Relaxed structures: Cu2InAlO4

Films of Cu2InAlO4 with (11-20) faces were cut to different thicknesses. Each has the bulk's composition, and bare surfaces. The in-plane lattice was held at the bulk's, and all atoms relaxed.

Cu2InAlO4 (P-3m1), relaxed in PBEsol (Quantum ESPRESSO):
{"group": "P-3m1", "cell": {"a": 3.06, "c": 11.518}, "sites": [["Al", "1a", 0, 0, 0], ["Cu", "2d", "1/3", "2/3", 0.7616], ["In", "1b", 0, 0, 0.5], ["O", "2d", "1/3", "2/3", 0.6024], ["O", "2d", "1/3", "2/3", 0.9214]]}

The (11-20) surface of Cu2InAlO4 (P-3m1), 4.6 Å film, relaxed in PBEsol (Quantum ESPRESSO):
24
Lattice="11.5161 0 0 0 5.2986 0 0 0 16.0689" pbc="T T F"
O 4.602 0.998 6.379
In 5.758 2.649 6.402
O 6.914 4.3 6.379
O 0.917 1.135 6.599
Cu 2.778 1.153 6.627
Cu 8.738 4.146 6.627
O 10.6 4.163 6.599
Al 0 2.649 6.79
Al 0 0 8.034
In 5.758 0 8.034
O 10.505 1.671 8.034
O 6.876 1.751 8.034
Cu 8.68 1.778 8.034
Cu 2.836 3.521 8.034
O 4.64 3.548 8.034
O 1.012 3.627 8.034
Al 0 2.649 9.279
Cu 2.778 1.153 9.442
Cu 8.738 4.146 9.442
O 0.917 1.135 9.47
O 10.6 4.163 9.47
O 4.602 0.998 9.69
In 5.758 2.649 9.667
O 6.914 4.3 9.69

The (11-20) surface of Cu2InAlO4 (P-3m1), 6.1 Å film, relaxed in PBEsol (Quantum ESPRESSO):
32
Lattice="11.5161 0 0 0 5.2986 0 0 0 17.6034" pbc="T T F"
O 4.632 0.993 6.262
O 6.884 4.305 6.262
O 0.988 1.308 6.431
In 5.758 2.649 6.396
O 10.528 3.991 6.431
Cu 2.837 1.233 6.53
Cu 8.679 4.065 6.53
Al 0 2.649 7.124
Al 0 0 7.187
In 5.758 0 7.859
O 10.507 1.348 7.864
O 1.01 3.95 7.864
O 6.88 1.772 8.021
O 4.636 3.527 8.021
Cu 8.695 1.554 8.073
Cu 2.821 3.745 8.073
Cu 2.821 1.095 9.53
Cu 8.695 4.203 9.53
O 4.636 0.878 9.583
O 6.88 4.421 9.583
O 1.01 1.301 9.739
In 5.758 2.649 9.744
O 10.507 3.997 9.739
Al 0 2.649 10.416
Al 0 0 10.48
Cu 8.679 1.416 11.074
Cu 2.837 3.883 11.074
In 5.758 0 11.207
O 10.528 1.342 11.173
O 0.988 3.957 11.173
O 6.884 1.656 11.342
O 4.632 3.643 11.342

The (11-20) surface of Cu2InAlO4 (P-3m1), 7.7 Å film, relaxed in PBEsol (Quantum ESPRESSO):
40
Lattice="11.5161 0 0 0 5.2986 0 0 0 19.1379" pbc="T T F"
O 4.576 1.007 6.257
In 5.758 2.649 6.295
O 6.94 4.292 6.257
Cu 2.767 1.16 6.636
Cu 8.749 4.139 6.636
O 0.907 1.129 6.71
O 10.609 4.17 6.71
Al 0 2.649 6.973
In 5.758 0 7.833
O 6.881 1.776 7.912
O 4.635 3.523 7.912
Al 0 0 8.051
O 10.526 1.722 8.191
Cu 8.687 1.794 8.151
Cu 2.829 3.504 8.151
O 0.99 3.577 8.191
O 4.649 0.841 9.569
O 0.936 0.891 9.569
Cu 2.802 0.894 9.569
Al 0 2.649 9.569
In 5.758 2.649 9.569
Cu 8.714 4.404 9.569
O 10.58 4.408 9.569
O 6.867 4.458 9.569
O 10.526 1.722 10.947
O 0.99 3.577 10.947
Cu 8.687 1.794 10.987
Cu 2.829 3.504 10.987
Al 0 0 11.087
O 6.881 1.776 11.226
O 4.635 3.523 11.226
In 5.758 0 11.305
Al 0 2.649 12.165
O 0.907 1.129 12.427
O 10.609 4.17 12.427
Cu 2.767 1.16 12.502
Cu 8.749 4.139 12.502
In 5.758 2.649 12.843
O 4.576 1.007 12.881
O 6.94 4.292 12.881
